Relaxed structures from a DFT study of interstitial Ni in CaF2 (Fm-3m)

They can include metastable forms and reference structures, such as a clean host or a free molecule. Learned potentials proposed many of the starting structures, and made any amorphous part.

A periodic cell (Ca20F40Ni, charge +2, atomic moments summing to 2 μB), relaxed in r2SCAN:
61
Lattice="-2.7192 5.4383 8.1575 8.1575 5.4383 2.7192 -8.1575 5.4383 -2.7192" pbc="T T T"
F -6.752 6.771 -1.419
Ca -2.721 2.721 -0.005
Ca -5.399 5.424 -0.015
Ca -0.018 5.438 0.02
Ca -2.719 8.157 -0.003
F -4.061 4.065 1.344
F -6.75 6.72 1.32
F -4.02 6.761 1.342
F 1.337 6.782 1.343
F -4.109 9.523 1.338
F -1.345 4.062 1.408
F 1.381 4.092 1.369
F -1.361 6.779 1.357
F -1.383 9.509 1.359
F 1.312 9.544 1.415
F -6.915 9.256 1.475
Ca 0.061 2.66 2.52
Ca -2.71 5.425 2.707
Ca 2.735 5.439 2.696
Ca 8.119 5.451 2.728
Ca -5.242 8.097 2.672
Ca -0.041 8.131 2.7
Ni -8.156 8.153 2.715
Ca -2.738 10.856 2.69
F -7.04 9.387 3.944
F 4.08 6.78 4.047
F 1.348 6.706 4.062
F -4.094 6.779 4.1
F -1.411 6.798 4.08
F 6.771 6.779 4.109
F 1.383 9.402 4.053
F -4.151 9.528 4.081
F -1.409 9.525 4.062
F -9.566 9.593 4.113
F -4.006 12.226 4.073
F -1.119 12.356 4.203
F -1.234 3.964 4.299
Ca 2.763 8.126 5.408
Ca 0.061 10.661 5.375
Ca -0.062 5.649 5.499
Ca -2.761 8.185 5.461
Ca -5.418 10.898 5.465
Ca -2.913 13.656 5.482
F 1.24 12.341 6.575
F -1.238 12.496 6.674
F -4.097 6.812 6.808
F 1.41 6.785 6.808
F -1.383 6.912 6.82
F -6.772 9.537 6.759
F -4.077 9.533 6.823
F 1.411 9.51 6.792
F 4.095 9.535 6.77
F -1.349 9.608 6.811
F -6.773 12.247 6.793
F -4.046 12.23 6.814
Ca 0.041 8.181 8.17
Ca 2.709 10.891 8.16
Ca -0.063 13.656 8.352
F 1.359 9.54 9.513
F 4.018 9.554 9.528
F 1.343 12.251 9.462

A periodic cell (Ca20F40Ni, charge +4), relaxed in r2SCAN:
61
Lattice="-2.7192 5.4383 8.1575 8.1575 5.4383 2.7192 -8.1575 5.4383 -2.7192" pbc="T T T"
F -6.643 6.746 -1.544
Ca -5.314 5.426 -0.102
Ca -2.707 2.727 -0.004
Ca -2.705 8.166 0
Ca -0.047 5.352 0.133
Ca -0.086 10.905 0.089
F -6.772 6.485 1.144
F -4.062 4.066 1.298
F -4.019 6.762 1.294
F 1.318 6.807 1.263
F -4.21 9.526 1.277
F 1.43 4.077 1.444
F -1.393 6.739 1.366
F -1.433 9.468 1.384
F -1.332 3.992 1.543
F -6.989 8.911 1.531
F 1.241 9.581 1.536
Ca 0.17 2.52 2.399
Ca -2.762 5.443 2.647
Ca 2.796 5.533 2.582
Ca -5.14 8.061 2.63
Ca -2.832 10.786 2.626
Ni -8.132 8.145 2.706
Ca -0.086 8.056 2.704
F -7.218 9.264 3.801
F 1.301 6.464 4.025
F 4.083 6.786 3.998
F -1.471 9.536 4.041
F -1.488 6.74 4.097
F -4.152 6.783 4.11
F 1.383 9.126 4.074
F -4.249 9.539 4.074
F -3.859 12.247 4.095
F 6.738 6.738 4.202
F -9.555 9.787 4.254
F -0.912 12.474 4.34
F -1.073 3.891 4.597
Ca 0.156 10.493 5.246
Ca 2.847 8.1 5.414
Ca -2.804 8.229 5.477
Ca -5.276 10.995 5.539
Ca -0.124 5.81 5.619
Ca -2.962 13.731 5.553
F 1.137 12.408 6.247
F -6.711 9.593 6.65
F -1.106 12.809 6.61
F 1.503 6.776 6.824
F -1.361 7.15 6.812
F 1.52 9.579 6.78
F 4.192 9.55 6.775
F -1.285 9.817 6.834
F -6.686 12.302 6.77
F -4.072 6.826 6.856
F -4.057 9.544 6.881
F -3.9 12.254 6.886
Ca 0.117 8.262 8.164
Ca 2.786 10.887 8.224
Ca -0.144 13.801 8.467
F 1.356 12.336 9.331
F 1.415 9.586 9.505
F 4.031 9.577 9.586

A periodic cell (Ca20F40Ni, charge +4, atomic moments summing to 3.9 μB), relaxed in r2SCAN:
61
Lattice="-2.7192 5.4383 8.1575 8.1575 5.4383 2.7192 -8.1575 5.4383 -2.7192" pbc="T T T"
F -6.751 6.777 -1.333
Ca -2.701 2.719 -0.005
Ca -5.388 5.422 -0.041
Ca -0.018 5.42 0.034
Ca -2.703 8.161 -0.004
F -4.063 4.081 1.329
F -4.104 6.783 1.329
F 1.346 6.777 1.328
F -4.092 9.539 1.333
F 1.349 9.536 1.332
F -1.37 4.099 1.398
F 1.403 4.098 1.384
F -1.37 6.801 1.357
F -1.363 9.52 1.357
F -6.954 6.97 1.532
Ca 0.021 2.717 2.493
Ca -2.74 5.462 2.682
Ca 2.764 5.455 2.687
Ca 8.148 5.454 2.743
Ni -8.143 8.161 2.72
Ca -5.198 8.163 2.722
Ca -0.011 8.159 2.682
Ca -2.73 10.865 2.687
F -9.351 9.373 3.925
F -6.956 9.353 3.908
F 1.392 6.796 4.037
F 1.395 9.535 4.036
F -4.037 12.221 4.047
F -4.089 6.783 4.101
F -1.383 6.784 4.059
F 4.094 6.799 4.054
F 6.792 6.78 4.102
F -4.091 9.542 4.104
F -1.381 9.524 4.06
F -1.171 3.911 4.249
F 1.221 3.932 4.234
F -1.189 12.387 4.231
Ca 0.017 5.685 5.436
Ca 2.771 8.161 5.407
Ca 0.017 10.636 5.436
Ca -2.929 13.6 5.429
Ca -2.736 8.161 5.462
Ca -5.384 10.899 5.469
F -1.173 12.408 6.624
F 1.221 12.388 6.645
F -4.058 6.798 6.814
F -1.357 6.797 6.833
F 1.417 6.787 6.812
F -6.753 9.538 6.755
F -4.059 9.518 6.82
F -1.36 9.535 6.836
F 1.414 9.523 6.809
F 4.124 9.542 6.765
F -6.754 12.239 6.791
F -4.022 12.22 6.822
Ca 0.044 8.159 8.189
Ca 2.763 10.865 8.181
Ca 0.012 13.595 8.381
F 1.397 9.521 9.511
F 4.123 9.539 9.536
F 1.401 12.218 9.485

A periodic cell (Ca20F40Ni), relaxed in r2SCAN:
61
Lattice="-2.7192 5.4383 8.1575 8.1575 5.4383 2.7192 -8.1575 5.4383 -2.7192" pbc="T T T"
F -6.791 6.807 -1.394
Ca -5.411 5.388 -0.061
Ca -2.719 2.716 -0.003
Ca -0.034 5.411 0.023
Ca -2.72 8.155 -0.003
Ca -0.029 0.046 0.054
F -6.686 6.688 1.246
F -4.084 4.057 1.322
F -1.375 4.068 1.336
F 1.383 4.087 1.301
F -4.052 6.778 1.306
F 4.077 4.065 1.36
F -1.359 6.808 1.352
F 1.335 6.787 1.411
F 4.094 6.804 1.378
F -4.042 9.507 1.359
F -1.365 9.527 1.377
F 1.352 9.506 1.386
Ca -5.415 8.082 2.648
Ca 0.068 2.782 2.685
Ca -2.753 5.466 2.678
Ca 2.751 5.463 2.689
Ni -8.154 8.168 2.719
Ca -0.008 8.183 2.729
Ca -2.745 10.861 2.712
F -7.013 9.299 3.856
F -1.442 4.219 3.985
F 1.464 4.161 3.961
F -4.06 6.796 4.078
F 1.355 6.822 4.081
F 4.085 6.788 4.084
F -1.385 6.896 4.052
F -4.169 9.511 4.056
F 1.368 9.483 4.101
F -1.388 9.631 4.092
F -3.985 12.236 4.094
F 6.782 6.818 4.184
F -9.629 9.624 4.184
F -1.135 12.468 4.304
Ca -0.064 5.491 5.371
Ca 2.736 8.129 5.44
Ca -2.735 8.185 5.431
Ca -5.413 10.886 5.437
Ca 0.064 10.83 5.499
Ca -2.746 13.665 5.506
F -6.781 9.492 6.69
F 1.39 6.689 6.779
F -4.072 6.816 6.83
F -1.368 6.831 6.77
F 1.386 9.422 6.817
F -4.086 9.523 6.787
F -1.354 9.493 6.789
F 4.061 9.515 6.795
F -6.795 12.22 6.773
F -4.12 12.241 6.791
F 1.445 12.096 6.889
F -1.466 12.153 6.909
Ca 0.009 8.133 8.14
Ca 2.753 10.846 8.194
Ca -0.065 13.529 8.185
F 4.051 9.532 9.566

A periodic cell (Ca20F40Ni, charge -2), relaxed in r2SCAN:
61
Lattice="-2.7192 5.4383 8.1575 8.1575 5.4383 2.7192 -8.1575 5.4383 -2.7192" pbc="T T T"
F -6.796 6.804 -1.395
Ca -5.399 5.38 -0.065
Ca -2.717 2.718 0
Ca -2.721 8.152 -0.004
Ca -0.037 0.054 0.061
Ca -0.039 5.38 0.06
F -6.654 6.641 1.197
F -1.401 4.065 1.343
F 1.36 4.07 1.327
F -4.063 6.806 1.313
F -4.063 9.505 1.312
F -4.088 4.068 1.354
F -1.359 6.806 1.369
F 1.358 6.802 1.391
F -1.362 9.505 1.365
F 1.359 9.51 1.387
Ca -2.782 5.493 2.677
Ca 2.756 5.492 2.653
Ni -8.165 8.179 2.716
Ca -5.556 8.151 2.705
Ca 0.02 8.161 2.738
Ca -2.781 10.819 2.679
Ca -0.008 2.714 2.832
F -1.518 4.232 3.932
F 1.502 4.232 3.922
F -1.52 12.083 3.93
F -4.044 6.803 4.079
F -1.347 6.827 4.064
F 1.372 6.825 4.089
F 4.068 6.805 4.075
F 6.755 6.805 4.058
F -4.051 9.508 4.077
F -1.348 9.491 4.064
F 1.372 9.49 4.088
F -4.112 12.241 4.072
F -9.661 9.67 4.234
F -6.641 9.672 4.219
Ca -0.003 5.355 5.433
Ca -2.696 8.161 5.415
Ca 0 10.976 5.435
Ca -2.606 13.589 5.444
Ca 2.697 8.161 5.455
Ca -5.369 10.935 5.479
F -4.067 6.804 6.795
F -1.371 6.825 6.784
F 1.348 6.824 6.807
F -6.753 9.502 6.806
F -4.067 9.503 6.797
F -1.371 9.488 6.785
F 1.348 9.492 6.807
F 4.05 9.509 6.795
F -6.799 12.242 6.782
F -4.091 12.247 6.841
F 1.522 12.083 6.941
F -1.503 12.078 6.954
Ca 0.002 13.591 8.037
Ca -0.018 8.16 8.133
Ca 2.784 10.816 8.191
F 1.362 9.508 9.504
F 1.405 12.245 9.528
F 4.065 9.504 9.557

A periodic cell (Ca20F40Ni, charge -1, atomic moments summing to 0.8 μB), relaxed in r2SCAN:
61
Lattice="-2.7192 5.4383 8.1575 8.1575 5.4383 2.7192 -8.1575 5.4383 -2.7192" pbc="T T T"
F -6.803 6.798 -1.377
F -4.047 4.064 -1.317
Ca 0.006 0.014 0.011
Ca -2.697 2.71 0.011
Ca -5.427 5.42 -0.031
Ca -2.72 8.15 -0.006
Ca -0.031 5.377 0.05
F 1.363 4.061 1.342
F -6.724 6.72 1.271
F -4.092 6.819 1.328
F -4.066 9.497 1.326
F -1.348 9.504 1.341
F 1.374 9.509 1.349
F -4.085 4.08 1.357
F -1.384 4.056 1.354
F -1.361 6.801 1.355
F 1.367 6.788 1.391
F 4.145 6.779 1.385
Ca -2.772 5.491 2.674
Ca 2.768 5.46 2.671
Ca -5.535 8.169 2.729
Ca 0.012 8.178 2.713
Ca -2.756 10.82 2.671
Ca -0.019 2.727 2.814
Ni -8.384 8.384 2.948
F -1.484 12.114 3.938
F -1.496 4.221 3.951
F 1.484 4.201 3.953
F -1.343 6.845 4.049
F 6.799 6.784 4.046
F -4.126 12.213 4.049
F -4.054 6.801 4.07
F 1.393 6.848 4.052
F 4.084 6.804 4.074
F -9.542 9.547 4.12
F -4.053 9.502 4.069
F -1.345 9.507 4.067
F 1.359 9.526 4.072
F -6.67 9.633 4.211
Ca 0.051 5.493 5.375
Ca -2.705 8.159 5.416
Ca 2.702 8.174 5.428
Ca -0.018 10.954 5.449
Ca -2.755 13.533 5.382
Ca -5.398 10.905 5.474
F -4.05 6.79 6.788
F -1.354 6.78 6.777
F 1.361 6.831 6.793
F -4.071 9.499 6.794
F -1.368 9.47 6.788
F 1.341 9.501 6.792
F 4.044 9.502 6.782
F -6.804 12.235 6.786
F -4.101 12.232 6.822
F -1.484 12.084 6.925
F 1.496 12.107 6.908
Ca -0.011 8.153 8.142
Ca 2.778 10.825 8.177
Ca 0.062 13.54 8.201
F 1.379 9.499 9.5
F 4.106 9.491 9.528

A periodic cell (Ca20F40Ni, charge +1, atomic moments summing to 1 μB), relaxed in r2SCAN:
61
Lattice="-2.7192 5.4383 8.1575 8.1575 5.4383 2.7192 -8.1575 5.4383 -2.7192" pbc="T T T"
F -6.785 6.789 -1.39
Ca -2.718 2.719 -0.003
Ca -5.411 5.422 -0.018
Ca -2.72 8.156 -0.004
F -4.072 4.059 1.34
F -1.348 4.089 1.314
F -6.729 6.71 1.327
F -4.044 6.781 1.334
F -1.353 6.797 1.342
F 1.373 4.092 1.36
F 4.071 4.079 1.37
F 1.345 6.784 1.354
F 4.066 6.787 1.401
F -4.119 9.502 1.367
F -1.386 9.519 1.365
F 1.346 9.525 1.383
Ca 0.008 2.719 2.571
Ca -2.728 5.45 2.686
Ca 2.713 5.414 2.727
Ca 8.13 5.456 2.732
Ca -5.341 8.068 2.717
Ni -8.158 8.156 2.716
Ca -0.022 8.16 2.704
Ca -2.743 10.865 2.709
F -1.416 4.163 4.034
F -6.966 9.337 3.971
F 1.345 6.734 4.061
F -4.04 6.784 4.1
F 4.073 6.772 4.075
F 6.768 6.788 4.11
F -1.381 6.877 4.068
F 1.378 9.438 4.067
F -4.134 9.516 4.072
F -9.587 9.604 4.104
F -1.378 9.587 4.08
F -4.022 12.235 4.081
F 1.213 3.917 4.159
F -1.192 12.414 4.181
Ca -0.082 5.55 5.435
Ca 2.739 8.117 5.42
Ca 0.082 10.763 5.434
Ca -5.413 10.886 5.443
Ca -2.817 13.682 5.434
Ca -2.738 8.196 5.452
F -1.212 12.397 6.713
F 1.378 6.724 6.792
F -4.086 6.816 6.812
F -1.376 6.874 6.803
F 1.38 9.437 6.802
F -6.768 9.525 6.761
F -4.073 9.541 6.796
F 4.041 9.53 6.772
F -1.345 9.579 6.811
F 1.416 12.15 6.836
F -6.771 12.232 6.785
F -4.037 12.249 6.785
Ca -2.713 10.898 8.144
Ca 0.022 8.154 8.168
Ca 2.727 10.865 8.185
Ca -0.007 13.595 8.299
F 4.045 9.532 9.537

A periodic cell (Ca20F40Ni, charge +3, atomic moments summing to 2.9 μB), relaxed in r2SCAN:
61
Lattice="-2.7192 5.4383 8.1575 8.1575 5.4383 2.7192 -8.1575 5.4383 -2.7192" pbc="T T T"
F -6.763 6.78 -1.329
Ca -2.719 2.718 -0.004
Ca -5.406 5.42 -0.033
Ca -0.032 5.417 0.028
Ca -2.718 8.157 -0.005
F -4.075 4.082 1.324
F -4.117 6.784 1.341
F 1.325 6.779 1.324
F -4.115 9.533 1.341
F 1.326 9.534 1.325
F -1.376 4.094 1.397
F 1.395 4.094 1.391
F -1.391 6.795 1.352
F -1.39 9.52 1.354
F -6.962 6.96 1.526
Ca 0.01 2.718 2.5
Ca -2.749 5.454 2.684
Ca 2.752 5.458 2.686
Ca 8.127 5.454 2.745
Ni -8.161 8.156 2.72
Ca -5.222 8.157 2.73
Ca -0.045 8.157 2.685
Ca -2.746 10.863 2.685
F -9.356 9.355 3.911
F -6.964 9.36 3.915
F 1.367 6.789 4.026
F 4.083 6.794 4.045
F 1.368 9.526 4.024
F -4.05 12.218 4.043
F -4.111 6.78 4.107
F -1.41 6.787 4.068
F 6.783 6.782 4.112
F -4.108 9.534 4.108
F -1.411 9.521 4.068
F -1.189 3.914 4.242
F 1.201 3.921 4.245
F -1.196 12.389 4.238
Ca -0.001 5.689 5.438
Ca 2.751 8.159 5.385
Ca -0.001 10.623 5.434
Ca -2.937 13.595 5.423
Ca -2.75 8.155 5.484
Ca -5.411 10.889 5.465
F -1.202 12.392 6.628
F 1.189 12.397 6.633
F -4.08 6.793 6.826
F -1.367 6.789 6.847
F 1.412 6.792 6.802
F -6.782 9.532 6.757
F -4.081 9.519 6.825
F -1.367 9.524 6.846
F 1.411 9.525 6.801
F 4.112 9.534 6.762
F -6.766 12.232 6.796
F -4.04 12.218 6.81
Ca 0.047 8.157 8.184
Ca 2.749 10.86 8.185
Ca -0.011 13.595 8.374
F 1.391 9.519 9.517
F 4.117 9.532 9.528
F 1.376 12.219 9.474

A periodic cell (Ca20F40Ni, charge +3, atomic moments summing to 2.9 μB), relaxed in r2SCAN:
61
Lattice="-2.7192 5.4383 8.1575 8.1575 5.4383 2.7192 -8.1575 5.4383 -2.7192" pbc="T T T"
F -4.073 4.117 -1.332
F -6.834 6.876 -1.341
F -4.055 6.893 -1.295
Ca -5.46 5.493 -0.277
Ca -2.663 8.283 -0.087
Ca -0.018 0.071 0.006
Ca -2.731 2.757 0.009
Ca -0.059 5.469 0.047
F -4.085 9.47 1.301
F -1.364 9.575 1.31
F -1.476 4.146 1.399
F 1.297 4.105 1.373
F -6.77 6.54 1.43
F 1.283 6.826 1.375
F -1.503 6.883 1.352
F 1.302 9.546 1.405
F -4.349 4.156 1.451
F -4.396 6.546 1.665
Ca -0.072 2.785 2.699
Ca 2.662 5.433 2.674
Ca -0.069 8.16 2.686
Ca -2.701 10.913 2.666
Ca -2.569 5.554 2.813
Ca -5.39 8.393 2.795
F 4.063 6.777 4.025
F -1.379 9.521 4.037
F 1.314 4.027 4.112
F -1.454 4.106 4.134
F 1.306 6.767 4.059
F -4.06 6.923 4.141
F -1.324 6.853 4.138
F 6.774 6.865 4.09
F -9.533 9.549 4.136
F -4.055 9.663 4.095
F -1.374 12.294 4.069
F -4.045 12.352 4.107
F -6.815 9.472 4.156
F 1.428 9.595 4.158
Ni 2.534 10.735 5.293
Ca 2.678 7.856 5.427
Ca -0.321 10.886 5.433
Ca -0.041 5.437 5.497
Ca -2.723 8.204 5.494
Ca -5.405 10.918 5.497
Ca -2.678 13.604 5.508
F 1.392 9.59 6.536
F 3.769 9.859 6.544
F 1.613 11.986 6.52
F -1.366 6.836 6.823
F -4.091 9.557 6.832
F -1.391 9.553 6.85
F -4.048 12.285 6.816
F -1.316 12.283 6.848
F 1.335 6.782 6.869
F -4.088 6.875 6.866
Ca -0.05 8.195 8.168
Ca -0.083 13.662 8.23
Ca 2.75 11.014 8.344
F 1.342 9.585 9.416
F 4.103 9.578 9.413
F 1.298 12.313 9.464

A periodic cell (Ca20F40Ni, charge +3, atomic moments summing to 2.9 μB), relaxed in r2SCAN:
61
Lattice="-2.7192 5.4383 8.1575 8.1575 5.4383 2.7192 -8.1575 5.4383 -2.7192" pbc="T T T"
F -6.57 6.547 -1.629
Ca -2.676 2.685 0.041
Ca -0.048 5.415 0.029
Ca -2.733 8.158 0.007
Ca -5.428 5.504 0.175
F 1.427 9.591 1.125
F -4.058 4.087 1.241
F -6.857 6.833 1.286
F 1.337 4.018 1.403
F -1.377 4.077 1.39
F -4.088 6.826 1.375
F -1.374 6.8 1.354
F 1.336 6.764 1.396
F -4.088 9.513 1.353
F -1.378 9.505 1.363
Ca 2.752 5.442 2.742
Ca 7.864 5.417 2.686
Ca -2.738 5.463 2.697
Ca -5.438 8.152 2.693
Ca -0.054 8.152 2.707
Ca -2.762 10.865 2.719
Ca -0.076 2.754 2.76
F 1.33 9.532 3.977
F -4.201 12.268 4.035
F -1.412 4.069 4.112
F 1.367 4.077 4.085
F -4.097 6.818 4.055
F -1.395 6.829 4.074
F 1.382 6.845 4.109
F 4.108 6.802 4.065
F 6.849 6.807 4.097
F -4.168 9.531 4.075
F -1.412 9.508 4.058
F -1.429 12.23 4.06
F -9.41 9.63 4.179
F -7.023 9.596 4.164
Ca -0.014 5.457 5.154
Ca 2.767 8.225 5.336
Ni -8.28 10.768 5.321
Ca -2.779 8.182 5.389
Ca -0.06 10.851 5.369
Ca -2.79 13.558 5.368
Ca -5.267 10.921 5.479
F -7.072 9.781 6.542
F 1.357 9.455 6.714
F 4.069 9.53 6.723
F 1.346 12.198 6.722
F -4.08 6.814 6.757
F -4.161 9.499 6.823
F -1.412 9.473 6.791
F -4.067 12.25 6.816
F -1.416 12.216 6.756
F -6.829 12.258 6.782
F -1.29 6.584 6.871
F 1.088 6.546 7.043
Ca 2.74 10.877 8.082
Ca -0.027 13.29 8.129
Ca 0.024 8.378 8.177
F 4.078 9.483 9.448
F 1.388 9.594 9.501
F 1.399 12.297 9.515

A periodic cell (Ca20F40Ni, charge +2, atomic moments summing to 2 μB), relaxed in r2SCAN:
61
Lattice="-2.7192 5.4383 8.1575 8.1575 5.4383 2.7192 -8.1575 5.4383 -2.7192" pbc="T T T"
F -6.814 6.725 -1.374
Ca -2.708 2.737 -0.019
Ca -5.399 5.432 -0.015
Ca -0.178 5.408 -0.022
Ca -2.701 8.17 -0.023
F 1.472 6.586 1.245
F 1.344 4.042 1.315
F -4.064 4.084 1.32
F -1.382 4.074 1.335
F -6.754 6.833 1.28
F -4.05 6.814 1.312
F -1.322 6.824 1.324
F -4.054 9.524 1.303
F -1.353 9.52 1.339
F 1.379 9.46 1.332
Ca -0.02 2.727 2.69
Ca 8.119 5.426 2.709
Ca -2.706 5.468 2.67
Ca -5.399 8.187 2.672
Ca -0.006 8.18 2.698
Ca -2.704 10.894 2.684
Ca 2.671 5.409 2.889
F -1.386 4.111 4.038
F -1.348 6.838 4.038
F 1.347 6.825 4.031
F 4.079 6.805 3.983
F -4.012 6.853 4.028
F -9.557 9.499 4.024
F -6.774 9.632 4.014
F -4.051 9.55 4.032
F -4.066 12.277 4.005
F 1.322 4.075 4.074
F 6.793 6.805 4.061
F 1.393 9.52 4.08
F -1.329 9.559 4.079
F -1.368 12.281 4.097
Ca 0.065 10.946 5.227
Ca -0.035 5.476 5.38
Ca -2.691 8.204 5.399
Ca 2.752 8.161 5.367
Ca -5.387 10.922 5.366
Ca -2.753 13.651 5.356
F 1.362 6.899 6.742
F -4.072 9.525 6.74
F 4.031 9.547 6.731
F -3.997 12.276 6.744
F 1.429 12.32 6.729
F -4.09 6.842 6.782
F -1.397 6.79 6.765
F -6.749 9.528 6.756
F -6.748 12.254 6.768
F -1.274 9.595 6.926
F 1.203 9.779 6.936
F -1.099 12.09 6.936
Ca 2.915 10.969 8.078
Ca 0.065 13.813 8.065
Ca -0.043 7.953 8.166
Ni -0.008 10.871 8.175
F 1.24 12.131 9.265
F 1.149 9.64 9.399
F 4.014 9.541 9.469

A periodic cell (Ca20F40Ni, charge +2, atomic moments summing to 2 μB), relaxed in r2SCAN:
61
Lattice="-2.7192 5.4383 8.1575 8.1575 5.4383 2.7192 -8.1575 5.4383 -2.7192" pbc="T T T"
F -6.817 6.827 -1.415
F -3.922 6.718 -1.289
F -4.197 4.201 -1.152
Ca -2.7 8.324 -0.074
Ca -5.807 5.441 -0.006
Ni -3.049 5.394 0.023
Ca 0.068 5.413 0.022
Ca -2.708 2.473 0.076
F -1.723 6.493 1.103
F -4.192 6.554 1.226
F 1.272 9.481 1.342
F -3.914 4.035 1.352
F -1.354 3.983 1.419
F 1.361 4.062 1.372
F -6.887 6.796 1.407
F 1.259 6.784 1.4
F 4.032 6.797 1.377
F -4.089 9.42 1.389
F -1.349 9.391 1.377
Ca -0.022 2.699 2.746
Ca 2.68 5.404 2.747
Ca -5.471 8.115 2.743
Ca -2.704 10.801 2.743
Ca 0.014 8.128 2.772
Ca -2.72 5.318 2.911
F -1.342 6.745 4.011
F -4.084 6.756 4.035
F -4.058 12.216 4.032
F -1.34 4.031 4.146
F 1.36 4.044 4.108
F 4.059 6.707 4.112
F 6.821 6.662 4.1
F 1.362 6.773 4.117
F -9.507 9.487 4.099
F -6.785 9.494 4.141
F -1.335 9.473 4.092
F 1.349 9.474 4.116
F -1.387 12.194 4.094
F -4.061 9.465 4.154
Ca -5.407 10.913 5.278
Ca -2.683 8.077 5.371
Ca 0.025 5.393 5.464
Ca 2.71 8.132 5.454
Ca -0.053 10.864 5.488
Ca -2.704 13.568 5.457
F -1.351 6.765 6.752
F 1.345 6.809 6.822
F -4.075 6.866 6.754
F -1.5 9.463 6.792
F 1.298 9.511 6.792
F 4.029 9.46 6.83
F -1.354 12.207 6.844
F 1.336 12.237 6.819
F -4.06 12.281 6.758
F -4.444 9.765 7.09
Ca -2.717 5.421 8.104
Ca -0.032 8.174 8.129
Ca 2.667 10.877 8.128
Ca -0.028 13.58 8.181
F 1.323 9.516 9.498
F 4.074 9.596 9.489

A periodic cell (Ca20F40Ni, charge +1, atomic moments summing to 1 μB), relaxed in r2SCAN:
61
Lattice="-2.7192 5.4383 8.1575 8.1575 5.4383 2.7192 -8.1575 5.4383 -2.7192" pbc="T T T"
F -6.789 6.79 -1.382
Ca -2.719 2.719 -0.003
Ca -5.425 5.431 -0.014
Ca -2.719 8.156 -0.003
F -4.076 4.068 1.335
F -1.355 4.083 1.337
F 1.379 4.089 1.321
F -6.749 6.78 1.349
F -4.045 6.774 1.342
F -1.355 6.8 1.349
F 4.073 4.075 1.365
F 1.34 6.785 1.393
F 4.074 6.791 1.376
F -4.072 9.51 1.363
F -1.372 9.523 1.357
F 1.35 9.524 1.375
Ca 0.033 2.742 2.59
Ca -2.711 5.436 2.702
Ca 2.717 5.425 2.721
Ca 8.144 5.444 2.728
Ca -5.329 8.106 2.693
Ni -8.156 8.159 2.717
Ca -0.021 8.173 2.707
Ca -2.737 10.869 2.701
F -6.98 9.332 3.908
F 1.337 4.045 4.053
F -1.355 4.135 4.077
F -4.066 6.785 4.09
F 1.355 6.802 4.072
F 4.079 6.781 4.071
F 6.786 6.795 4.128
F -1.385 6.866 4.065
F -9.565 9.531 4.083
F -4.139 9.52 4.075
F 1.369 9.489 4.076
F -1.391 9.586 4.075
F -4.016 12.231 4.077
F -1.174 12.424 4.246
Ca -0.039 5.562 5.41
Ca 2.747 8.135 5.421
Ca -5.42 10.881 5.449
Ca -2.746 8.179 5.451
Ca 0.039 10.752 5.459
Ca -2.828 13.645 5.458
F -6.786 9.517 6.743
F 1.392 6.729 6.795
F -4.081 6.808 6.817
F -1.369 6.823 6.795
F 1.385 9.45 6.805
F -4.078 9.533 6.8
F -1.354 9.511 6.799
F 4.066 9.528 6.782
F -6.786 12.226 6.793
F -4.086 12.242 6.789
F 1.354 12.18 6.793
F -1.337 12.266 6.819
Ca -2.718 10.889 8.149
Ca 0.022 8.141 8.163
Ca 2.711 10.877 8.17
Ca -0.033 13.57 8.281
F 4.045 9.539 9.528

A periodic cell (Ca20F40Ni, charge +1, atomic moments summing to 1 μB), relaxed in r2SCAN:
61
Lattice="-2.7192 5.4383 8.1575 8.1575 5.4383 2.7192 -8.1575 5.4383 -2.7192" pbc="T T T"
F -6.8 6.801 -1.394
Ca -2.731 2.707 -0.026
Ca -5.395 5.482 -0.036
Ca -2.701 8.14 -0.048
F -4.107 4.047 1.329
F -1.367 4.08 1.323
F 1.374 4.072 1.326
F -1.346 6.729 1.331
F 1.365 6.714 1.34
F -6.788 6.811 1.331
F -4.051 6.791 1.326
F -4.047 9.486 1.339
F -1.395 9.582 1.292
F 1.401 9.569 1.303
Ca 0.002 2.719 2.693
Ca -2.819 5.365 2.688
Ca 2.826 5.362 2.697
Ni 0.006 6.191 2.689
Ca -5.422 8.146 2.693
Ca -0.007 8.607 2.708
Ca -2.762 10.925 2.706
F -1.352 6.744 4.035
F 1.351 6.735 4.049
F -4.069 6.775 4.046
F -4.085 9.513 4.044
F -1.369 4.089 4.062
F 1.371 4.085 4.065
F 4.056 6.792 4.062
F 6.79 6.806 4.056
F -9.517 9.487 4.084
F -6.79 9.481 4.079
F -1.409 9.588 4.097
F 1.396 9.585 4.102
F -4.091 12.241 4.069
F -1.355 12.251 4.062
Ca -2.742 8.142 5.4
Ca 2.703 8.142 5.435
Ca -5.438 10.863 5.413
Ca -2.716 13.587 5.427
Ca 0 5.366 5.515
Ca 0.013 10.925 5.457
F -1.366 6.791 6.743
F -4.086 9.483 6.747
F -1.351 9.486 6.746
F -4.091 6.799 6.76
F 1.355 6.774 6.767
F -6.792 9.512 6.782
F 1.352 9.513 6.78
F 4.056 9.484 6.779
F -6.782 12.238 6.759
F -4.068 12.212 6.776
F -1.351 12.23 6.798
F 1.377 12.239 6.788
Ca -2.715 10.798 8.028
Ca -2.727 5.482 8.088
Ca 0.002 8.142 8.118
Ca 2.724 10.863 8.134
Ca 0.024 13.578 8.151
F 1.388 9.482 9.483
F 4.091 9.51 9.488
F 1.358 12.211 9.5
